Relaxed structures: Hf2Zr2NbS10

One point defect at a time was put into Hf2Zr2NbS10: S-on-Zr antisite; S-on-Hf antisite; Nb interstitial. The perfect cell has 45 atoms. Its lattice was held, and the atoms relaxed.

A neutral S-on-Zr antisite in Hf2Zr2NbS10 (P-3m1), 45-atom cell, relaxed in r2SCAN+D3(BJ):
{"group": "P31m", "cell": {"a": 6.231, "c": 29.271}, "sites": [["Hf", "1a", 0, 0, 0.1011], ["Hf", "1a", 0, 0, 0.9002], ["Hf", "2b", "1/3", "2/3", 0.1011], ["Hf", "2b", "1/3", "2/3", 0.9003], ["Nb", "1a", 0, 0, 0.4996], ["Nb", "2b", "1/3", "2/3", 0.4994], ["S", "1a", 0, 0, 0.7152], ["S", "3c", 0, 0.3091, 0.7475], ["S", "3c", 0, 0.333, 0.9497], ["S", "3c", 0, 0.3333, 0.1506], ["S", "3c", 0, 0.3333, 0.3523], ["S", "3c", 0, 0.3338, 0.5482], ["S", "3c", 0, 0.666, 0.8506], ["S", "3c", 0, 0.6667, 0.0515], ["S", "3c", 0, 0.6667, 0.2515], ["S", "3c", 0, 0.6669, 0.4508], ["S", "3c", 0, 0.6711, 0.6468], ["Zr", "1a", 0, 0, 0.3019], ["Zr", "2b", "1/3", "2/3", 0.3019], ["Zr", "2b", "1/3", "2/3", 0.6889]]}

A neutral S-on-Zr antisite in Hf2Zr2NbS10 (P-3m1), 45-atom cell, relaxed in rVV10:
{"group": "P31m", "cell": {"a": 6.296, "c": 29.229}, "sites": [["Hf", "1a", 0, 0, 0.1009], ["Hf", "1a", 0, 0, 0.9004], ["Hf", "2b", "1/3", "2/3", 0.1009], ["Hf", "2b", "1/3", "2/3", 0.9003], ["Nb", "1a", 0, 0, 0.4996], ["Nb", "2b", "1/3", "2/3", 0.4993], ["S", "1a", 0, 0, 0.717], ["S", "3c", 0, 0.3138, 0.7491], ["S", "3c", 0, 0.333, 0.9505], ["S", "3c", 0, 0.3333, 0.1511], ["S", "3c", 0, 0.3333, 0.3525], ["S", "3c", 0, 0.334, 0.5489], ["S", "3c", 0, 0.666, 0.85], ["S", "3c", 0, 0.6667, 0.0506], ["S", "3c", 0, 0.6667, 0.2505], ["S", "3c", 0, 0.667, 0.4499], ["S", "3c", 0, 0.6697, 0.6463], ["Zr", "1a", 0, 0, 0.3015], ["Zr", "2b", "1/3", "2/3", 0.3015], ["Zr", "2b", "1/3", "2/3", 0.6891]]}

A neutral S-on-Hf antisite in Hf2Zr2NbS10 (P-3m1), 45-atom cell, relaxed in r2SCAN+D3(BJ):
45
Lattice="0 6.2314 0 -5.3965 -3.1157 0 0 0 29.2711" pbc="T T T"
S -3.6 -2.073 1.514
S -1.809 1.043 1.514
S -0.006 4.152 1.514
Hf -3.604 0.002 2.968
Hf -0.006 0.002 2.963
Hf -1.805 3.118 2.968
S -1.802 -1.035 4.414
S -3.606 2.081 4.414
S -0.006 2.077 4.414
S -3.605 -2.074 7.377
S -1.806 1.042 7.377
S -0.007 4.157 7.377
Zr -3.605 0.004 8.853
Zr -0.008 0.004 8.852
Zr -1.807 3.119 8.853
S -1.806 -1.035 10.326
S -3.605 2.08 10.326
S -0.007 2.08 10.326
S -3.615 -2.069 13.216
S -1.817 1.048 13.218
S -0.016 4.163 13.216
Nb -3.573 -0.023 14.642
Nb -5.371 3.1 14.643
Nb -1.768 3.104 14.642
S -1.813 -1.031 16.067
S -3.612 2.084 16.063
S -0.014 2.084 16.067
S -3.605 -2.076 18.954
S -1.802 1.039 18.954
S -0.005 4.159 18.954
Zr -3.603 0.002 20.428
Zr -0.005 0.002 20.438
Zr -1.804 3.118 20.428
S -1.806 -1.038 21.903
S -3.6 2.078 21.903
S -0.005 2.082 21.903
S -3.615 -2.083 24.871
S -1.791 1.033 24.871
S -0.005 4.171 24.871
Hf -3.603 0.002 26.101
Hf -1.804 3.118 26.101
S -0.005 0.002 26.748
S -1.678 -0.964 27.75
S -0.005 1.934 27.75
S -3.728 2.151 27.75

A neutral S-on-Hf antisite in Hf2Zr2NbS10 (P-3m1), 45-atom cell, relaxed in rVV10:
45
Lattice="0 6.2957 0 -5.4522 -3.1479 0 0 0 29.2287" pbc="T T T"
S -3.637 -2.094 1.487
S -1.827 1.054 1.486
S -0.006 4.195 1.487
Hf -3.64 0.002 2.959
Hf -0.006 0.002 2.958
Hf -1.823 3.15 2.959
S -1.821 -1.046 4.426
S -3.642 2.102 4.426
S -0.006 2.098 4.426
S -3.642 -2.095 7.336
S -1.825 1.053 7.336
S -0.007 4.2 7.336
Zr -3.643 0.004 8.828
Zr -0.008 0.004 8.828
Zr -1.825 3.151 8.828
S -1.825 -1.046 10.319
S -3.642 2.102 10.319
S -0.007 2.102 10.319
S -3.652 -2.09 13.169
S -1.835 1.059 13.172
S -0.017 4.206 13.169
Nb -3.615 -0.016 14.617
Nb -5.428 3.133 14.619
Nb -1.795 3.138 14.617
S -1.832 -1.041 16.064
S -3.65 2.106 16.064
S -0.015 2.106 16.064
S -3.642 -2.098 18.912
S -1.819 1.049 18.912
S -0.004 4.201 18.912
Zr -3.64 0.002 20.402
Zr -0.005 0.002 20.414
Zr -1.822 3.15 20.402
S -1.825 -1.049 21.894
S -3.636 2.098 21.894
S -0.004 2.104 21.894
S -3.644 -2.1 24.809
S -1.816 1.048 24.809
S -0.004 4.204 24.809
Hf -3.639 0.001 26.055
Hf -1.821 3.149 26.055
S -0.004 0.001 26.777
S -1.72 -0.989 27.762
S -0.004 1.983 27.762
S -3.74 2.158 27.762

A neutral Nb interstitial in Hf2Zr2NbS10 (P-3m1), 45-atom cell, relaxed in r2SCAN+D3(BJ):
{"group": "P-31m", "cell": {"a": 6.231, "c": 29.271}, "sites": [["Hf", "2e", 0, 0, 0.0995], ["Hf", "4h", "1/3", "2/3", 0.1005], ["Nb", "1a", 0, 0, 0], ["Nb", "1b", 0, 0, 0.5], ["Nb", "2d", "1/3", "2/3", 0.5], ["S", "6k", 0, 0.3332, 0.7495], ["S", "6k", 0, 0.3333, 0.5487], ["S", "6k", 0, 0.3335, 0.3514], ["S", "6k", 0, 0.3352, 0.1486], ["S", "6k", 0, 0.3385, 0.9525], ["Zr", "2e", 0, 0, 0.3011], ["Zr", "4h", "1/3", "2/3", 0.301]]}

A neutral Nb interstitial in Hf2Zr2NbS10 (P-3m1), 45-atom cell, relaxed in rVV10:
{"group": "P-31m", "cell": {"a": 6.296, "c": 29.229}, "sites": [["Hf", "2e", 0, 0, 0.1011], ["Hf", "4h", "1/3", "2/3", 0.1019], ["Nb", "1a", 0, 0, 0], ["Nb", "1b", 0, 0, 0.5], ["Nb", "2d", "1/3", "2/3", 0.5], ["S", "6k", 0, 0.3331, 0.7497], ["S", "6k", 0, 0.3333, 0.5496], ["S", "6k", 0, 0.3335, 0.3525], ["S", "6k", 0, 0.3352, 0.1508], ["S", "6k", 0, 0.339, 0.952], ["Zr", "2e", 0, 0, 0.3016], ["Zr", "4h", "1/3", "2/3", 0.3015]]}
